Nb3CoNi4Si4 (Pm)

Nb3CoNi4Si4 was built from Ti3CoNi4Si4 (Pm; itself made from TiNiSi by substitution) by replacing Ti by Nb.

PBEsol: plane-wave DFT, gave the structure
PET-OMat-S: machine-learned potential, relaxed for itself
r2SCAN: meta-GGA DFT, relaxed for itself

Computing times, on virtual CPUs of a shared Intel Xeon (Granite Rapids) server
Method | k-points | One run
PBEsol | 6×10×5 | 96 s on 4 CPUs
r2SCAN | 6×10×5 | 2.2 min on 4 CPUs
PET-OMat-S | n/a | under 1 s on 1 CPU
One run is the wall time to compute the 12-atom cell from scratch, at fixed geometry with those k-points, plus any analysis of its bands, orbitals and charges, which differs between methods.

The density of states is a broadened average over interpolated bands, and can be 20% or more from the value at the Fermi level itself. The properties listed below are for a state with no moment on Co or Ni.

The crystal is monoclinic (Pm). Its primitive cell in POSCAR format:
Nb3CoNi4Si4
1.0
-5.9968 0 -0.1016
0 -3.625 0
0.1155 0 7.0007
Si Nb Co Ni
4 3 1 4
Direct
0.7407 0.5 0.3669
0.2264 0 0.6086
0.3013 0.5 0.1463
0.7296 0 0.8706
0.0346 0.5 0.8286
0.9867 0 0.1799
0.5203 0.5 0.6724
0.4738 0 0.3387
0.1305 0.5 0.4377
0.8446 0 0.5544
0.6554 0.5 0.0542
0.3562 0 0.9417

Property | PBEsol | PET-OMat-S | r2SCAN
Formation energy (eV/atom) | −0.681 | −0.610 | −0.606
Volume per atom (Å³) | 12.68 | 13.07 | 12.81
Bulk modulus (GPa) | n/a | 195 | n/a
Density of states within 0.4 eV of E_F (states/eV per atom) | 0.71 | n/a | 0.67

It has no band gap in PBEsol, and the states at the Fermi level are mainly Nb d, Ni d and Co d.

At 0 K, PET-OMat-S finds no imaginary vibration in a supercell of 48 atoms.